Relaxed structures: MoW3

Biaxial strain was applied to MoW3 in the (010) plane. Positive strain is tensile. Indices refer to the conventional cell of the ordered crystal (Immm). On the cubic axes of the simpler crystal in which Mo and W aren't told apart, (010) is of the type {110}. The atoms and the rest of the lattice relaxed, so that the only stress is the imposed one.

MoW3 (Immm), relaxed in LDA (GPAW):
{"group": "Immm", "cell": {"a": 3.122, "b": 4.42, "c": 8.845}, "sites": [["Mo", "2a", 0, 0, 0], ["W", "2c", 0, 0, 0.5], ["W", "4j", 0, 0.5, 0.2499]]}

MoW3 (Immm), relaxed in SCAN+rVV10 (VASP):
{"group": "Immm", "cell": {"a": 3.144, "b": 4.453, "c": 8.899}, "sites": [["Mo", "2a", 0, 0, 0], ["W", "2c", 0, 0, 0.5], ["W", "4j", 0, 0.5, 0.2497]]}

MoW3 (Immm), relaxed in HSEsol (our DFT code):
{"group": "Immm", "cell": {"a": 3.142, "b": 4.436, "c": 8.869}, "sites": [["Mo", "2a", 0, 0, 0], ["W", "2c", 0, 0, 0.5], ["W", "4j", 0, 0.5, 0.2506]]}

MoW3 (Immm), relaxed in optB88-vdW (CP2K):
{"group": "Immm", "cell": {"a": 3.172, "b": 4.492, "c": 8.985}, "sites": [["Mo", "2a", 0, 0, 0], ["W", "2c", 0, 0, 0.5], ["W", "4j", 0, 0.5, 0.2499]]}

MoW3 (Immm), -2% biaxial strain in the (010) plane, relaxed in r2SCAN (our DFT code):
{"group": "Immm", "cell": {"a": 3.1, "b": 4.547, "c": 8.774}, "sites": [["Mo", "2a", 0, 0, 0], ["W", "2c", 0, 0, 0.5], ["W", "4j", 0, 0.5, 0.2504]]}

MoW3 (Immm), -2% biaxial strain in the (010) plane, relaxed in PBEsol (our DFT code):
{"group": "Immm", "cell": {"a": 3.083, "b": 4.525, "c": 8.731}, "sites": [["Mo", "2a", 0, 0, 0], ["W", "2c", 0, 0, 0.5], ["W", "4j", 0, 0.5, 0.2504]]}

MoW3 (Immm), -2% biaxial strain in the (010) plane, relaxed in SCAN+rVV10 (VASP):
{"group": "Immm", "cell": {"a": 3.081, "b": 4.527, "c": 8.721}, "sites": [["Mo", "2a", 0, 0, 0], ["W", "2c", 0, 0, 0.5], ["W", "4j", 0, 0.5, 0.2499]]}

MoW3 (Immm), -2% biaxial strain in the (010) plane, relaxed in r2SCAN+SOC (our DFT code):
{"group": "Immm", "cell": {"a": 3.101, "b": 4.548, "c": 8.774}, "sites": [["Mo", "2a", 0, 0, 0], ["W", "2c", 0, 0, 0.5], ["W", "4j", 0, 0.5, 0.2505]]}

MoW3 (Immm), -2% biaxial strain in the (010) plane, relaxed in HSEsol (our DFT code):
{"group": "Immm", "cell": {"a": 3.08, "b": 4.509, "c": 8.692}, "sites": [["Mo", "2a", 0, 0, 0], ["W", "2c", 0, 0, 0.5], ["W", "4j", 0, 0.5, 0.2508]]}

MoW3 (Immm), -2% biaxial strain in the (010) plane, relaxed in HSE06 (our DFT code):
{"group": "Immm", "cell": {"a": 3.096, "b": 4.534, "c": 8.743}, "sites": [["Mo", "2a", 0, 0, 0], ["W", "2c", 0, 0, 0.5], ["W", "4j", 0, 0.5, 0.2508]]}

MoW3 (Immm), -1% biaxial strain in the (010) plane, relaxed in r2SCAN (our DFT code):
{"group": "Immm", "cell": {"a": 3.132, "b": 4.51, "c": 8.863}, "sites": [["Mo", "2a", 0, 0, 0], ["W", "2c", 0, 0, 0.5], ["W", "4j", 0, 0.5, 0.2503]]}

MoW3 (Immm), -1% biaxial strain in the (010) plane, relaxed in PBEsol (our DFT code):
{"group": "Immm", "cell": {"a": 3.115, "b": 4.489, "c": 8.82}, "sites": [["Mo", "2a", 0, 0, 0], ["W", "2c", 0, 0, 0.5], ["W", "4j", 0, 0.5, 0.2502]]}

MoW3 (Immm), -1% biaxial strain in the (010) plane, relaxed in SCAN+rVV10 (VASP):
{"group": "Immm", "cell": {"a": 3.113, "b": 4.489, "c": 8.81}, "sites": [["Mo", "2a", 0, 0, 0], ["W", "2c", 0, 0, 0.5], ["W", "4j", 0, 0.5, 0.2498]]}

MoW3 (Immm), -1% biaxial strain in the (010) plane, relaxed in r2SCAN+SOC (our DFT code):
{"group": "Immm", "cell": {"a": 3.133, "b": 4.511, "c": 8.864}, "sites": [["Mo", "2a", 0, 0, 0], ["W", "2c", 0, 0, 0.5], ["W", "4j", 0, 0.5, 0.2504]]}

MoW3 (Immm), -1% biaxial strain in the (010) plane, relaxed in HSEsol (our DFT code):
{"group": "Immm", "cell": {"a": 3.111, "b": 4.474, "c": 8.78}, "sites": [["Mo", "2a", 0, 0, 0], ["W", "2c", 0, 0, 0.5], ["W", "4j", 0, 0.5, 0.2507]]}

MoW3 (Immm), -1% biaxial strain in the (010) plane, relaxed in HSE06 (our DFT code):
{"group": "Immm", "cell": {"a": 3.128, "b": 4.499, "c": 8.832}, "sites": [["Mo", "2a", 0, 0, 0], ["W", "2c", 0, 0, 0.5], ["W", "4j", 0, 0.5, 0.2507]]}

MoW3 (Immm), +1% biaxial strain in the (010) plane, relaxed in r2SCAN (our DFT code):
{"group": "Immm", "cell": {"a": 3.195, "b": 4.439, "c": 9.043}, "sites": [["Mo", "2a", 0, 0, 0], ["W", "2c", 0, 0, 0.5], ["W", "4j", 0, 0.5, 0.25]]}

MoW3 (Immm), +1% biaxial strain in the (010) plane, relaxed in PBEsol (our DFT code):
{"group": "Immm", "cell": {"a": 3.178, "b": 4.415, "c": 8.998}, "sites": [["Mo", "2a", 0, 0, 0], ["W", "2c", 0, 0, 0.5], ["W", "4j", 0, 0.5, 0.25]]}

MoW3 (Immm), +1% biaxial strain in the (010) plane, relaxed in SCAN+rVV10 (VASP):
{"group": "Immm", "cell": {"a": 3.176, "b": 4.415, "c": 8.988}, "sites": [["Mo", "2a", 0, 0, 0], ["W", "2c", 0, 0, 0.5], ["W", "4j", 0, 0.5, 0.2496]]}

MoW3 (Immm), +1% biaxial strain in the (010) plane, relaxed in r2SCAN+SOC (our DFT code):
{"group": "Immm", "cell": {"a": 3.196, "b": 4.44, "c": 9.043}, "sites": [["Mo", "2a", 0, 0, 0], ["W", "2c", 0, 0, 0.5], ["W", "4j", 0, 0.5, 0.2501]]}

MoW3 (Immm), +1% biaxial strain in the (010) plane, relaxed in HSEsol (our DFT code):
{"group": "Immm", "cell": {"a": 3.174, "b": 4.401, "c": 8.958}, "sites": [["Mo", "2a", 0, 0, 0], ["W", "2c", 0, 0, 0.5], ["W", "4j", 0, 0.5, 0.2504]]}

MoW3 (Immm), +1% biaxial strain in the (010) plane, relaxed in HSE06 (our DFT code):
{"group": "Immm", "cell": {"a": 3.191, "b": 4.427, "c": 9.01}, "sites": [["Mo", "2a", 0, 0, 0], ["W", "2c", 0, 0, 0.5], ["W", "4j", 0, 0.5, 0.2504]]}

MoW3 (Immm), +2% biaxial strain in the (010) plane, relaxed in r2SCAN (our DFT code):
{"group": "Immm", "cell": {"a": 3.227, "b": 4.403, "c": 9.132}, "sites": [["Mo", "2a", 0, 0, 0], ["W", "2c", 0, 0, 0.5], ["W", "4j", 0, 0.5, 0.2499]]}

MoW3 (Immm), +2% biaxial strain in the (010) plane, relaxed in PBEsol (our DFT code):
{"group": "Immm", "cell": {"a": 3.209, "b": 4.379, "c": 9.087}, "sites": [["Mo", "2a", 0, 0, 0], ["W", "2c", 0, 0, 0.5], ["W", "4j", 0, 0.5, 0.2498]]}

MoW3 (Immm), +2% biaxial strain in the (010) plane, relaxed in LDA (GPAW):
{"group": "Immm", "cell": {"a": 3.185, "b": 4.346, "c": 9.022}, "sites": [["Mo", "2a", 0, 0, 0], ["W", "2c", 0, 0, 0.5], ["W", "4j", 0, 0.5, 0.2497]]}

MoW3 (Immm), +2% biaxial strain in the (010) plane, relaxed in SCAN+rVV10 (VASP):
{"group": "Immm", "cell": {"a": 3.207, "b": 4.378, "c": 9.077}, "sites": [["Mo", "2a", 0, 0, 0], ["W", "2c", 0, 0, 0.5], ["W", "4j", 0, 0.5, 0.2494]]}

MoW3 (Immm), +2% biaxial strain in the (010) plane, relaxed in r2SCAN+SOC (our DFT code):
{"group": "Immm", "cell": {"a": 3.228, "b": 4.404, "c": 9.133}, "sites": [["Mo", "2a", 0, 0, 0], ["W", "2c", 0, 0, 0.5], ["W", "4j", 0, 0.5, 0.25]]}

MoW3 (Immm), +2% biaxial strain in the (010) plane, relaxed in HSEsol (our DFT code):
{"group": "Immm", "cell": {"a": 3.205, "b": 4.367, "c": 9.046}, "sites": [["Mo", "2a", 0, 0, 0], ["W", "2c", 0, 0, 0.5], ["W", "4j", 0, 0.5, 0.2503]]}

MoW3 (Immm), +2% biaxial strain in the (010) plane, relaxed in HSE06 (our DFT code):
{"group": "Immm", "cell": {"a": 3.222, "b": 4.392, "c": 9.1}, "sites": [["Mo", "2a", 0, 0, 0], ["W", "2c", 0, 0, 0.5], ["W", "4j", 0, 0.5, 0.2503]]}

MoW3 (Immm), +2% biaxial strain in the (010) plane, relaxed in optB88-vdW (CP2K):
{"group": "Immm", "cell": {"a": 3.236, "b": 4.417, "c": 9.165}, "sites": [["Mo", "2a", 0, 0, 0], ["W", "2c", 0, 0, 0.5], ["W", "4j", 0, 0.5, 0.2496]]}

MoW3 (Immm), +2% biaxial strain in the (010) plane, other dimensions held, relaxed in r2SCAN (our DFT code):
{"group": "Immm", "cell": {"a": 3.227, "b": 4.475, "c": 9.132}, "sites": [["Mo", "2a", 0, 0, 0], ["W", "2c", 0, 0, 0.5], ["W", "4j", 0, 0.5, 0.2499]]}

MoW3 (Immm), +2% biaxial strain in the (010) plane, other dimensions held, relaxed in PBEsol (our DFT code):
{"group": "Immm", "cell": {"a": 3.209, "b": 4.452, "c": 9.087}, "sites": [["Mo", "2a", 0, 0, 0], ["W", "2c", 0, 0, 0.5], ["W", "4j", 0, 0.5, 0.2498]]}

MoW3 (Immm), +2% biaxial strain in the (010) plane, other dimensions held, relaxed in SCAN+rVV10 (VASP):
{"group": "Immm", "cell": {"a": 3.207, "b": 4.453, "c": 9.077}, "sites": [["Mo", "2a", 0, 0, 0], ["W", "2c", 0, 0, 0.5], ["W", "4j", 0, 0.5, 0.2494]]}

MoW3 (Immm), +2% biaxial strain in the (010) plane, other dimensions held, relaxed in r2SCAN+SOC (our DFT code):
{"group": "Immm", "cell": {"a": 3.228, "b": 4.476, "c": 9.133}, "sites": [["Mo", "2a", 0, 0, 0], ["W", "2c", 0, 0, 0.5], ["W", "4j", 0, 0.5, 0.25]]}

MoW3 (Immm), +2% biaxial strain in the (010) plane, other dimensions held, relaxed in HSEsol (our DFT code):
{"group": "Immm", "cell": {"a": 3.205, "b": 4.436, "c": 9.046}, "sites": [["Mo", "2a", 0, 0, 0], ["W", "2c", 0, 0, 0.5], ["W", "4j", 0, 0.5, 0.2503]]}

MoW3 (Immm), +2% biaxial strain in the (010) plane, other dimensions held, relaxed in HSE06 (our DFT code):
{"group": "Immm", "cell": {"a": 3.222, "b": 4.462, "c": 9.1}, "sites": [["Mo", "2a", 0, 0, 0], ["W", "2c", 0, 0, 0.5], ["W", "4j", 0, 0.5, 0.2503]]}
